Relaxed structures: CoNi6Cu

A uniaxial stress strained CoNi6Cu along [001]. Positive strain is tensile. The atoms and the rest of the lattice relaxed, so that the only stress is the imposed one.

CoNi6Cu (P4/mmm), -1.6% uniaxial strain along [001], spin-polarized, relaxed in PBEsol (Quantum ESPRESSO) (doubtful):
{"group": "P4/mmm", "cell": {"a": 3.495, "c": 6.837}, "sites": [["Co", "1b", 0, 0, 0.5], ["Cu", "1a", 0, 0, 0], ["Ni", "1c", 0.5, 0.5, 0], ["Ni", "1d", 0.5, 0.5, 0.5], ["Ni", "4i", 0, 0.5, 0.2539]]}

CoNi6Cu (P4/mmm), -0.8% uniaxial strain along [001], spin-polarized, relaxed in PBEsol (Quantum ESPRESSO) (doubtful):
{"group": "P4/mmm", "cell": {"a": 3.484, "c": 6.892}, "sites": [["Co", "1b", 0, 0, 0.5], ["Cu", "1a", 0, 0, 0], ["Ni", "1c", 0.5, 0.5, 0], ["Ni", "1d", 0.5, 0.5, 0.5], ["Ni", "4i", 0, 0.5, 0.254]]}

CoNi6Cu (P4/mmm), +0.8% uniaxial strain along [001], spin-polarized, relaxed in PBEsol (Quantum ESPRESSO) (doubtful):
{"group": "P4/mmm", "cell": {"a": 3.464, "c": 7.003}, "sites": [["Co", "1b", 0, 0, 0.5], ["Cu", "1a", 0, 0, 0], ["Ni", "1c", 0.5, 0.5, 0], ["Ni", "1d", 0.5, 0.5, 0.5], ["Ni", "4i", 0, 0.5, 0.2542]]}

CoNi6Cu (P4/mmm), +1.6% uniaxial strain along [001], spin-polarized, relaxed in PBEsol (Quantum ESPRESSO) (doubtful):
{"group": "P4/mmm", "cell": {"a": 3.455, "c": 7.059}, "sites": [["Co", "1b", 0, 0, 0.5], ["Cu", "1a", 0, 0, 0], ["Ni", "1c", 0.5, 0.5, 0], ["Ni", "1d", 0.5, 0.5, 0.5], ["Ni", "4i", 0, 0.5, 0.2542]]}

CoNi6Cu (P4/mmm), +1.6% uniaxial strain along [001], other dimensions held, spin-polarized, relaxed in PBEsol (Quantum ESPRESSO) (doubtful):
{"group": "P4/mmm", "cell": {"a": 3.474, "c": 7.059}, "sites": [["Co", "1b", 0, 0, 0.5], ["Cu", "1a", 0, 0, 0], ["Ni", "1c", 0.5, 0.5, 0], ["Ni", "1d", 0.5, 0.5, 0.5], ["Ni", "4i", 0, 0.5, 0.2544]]}
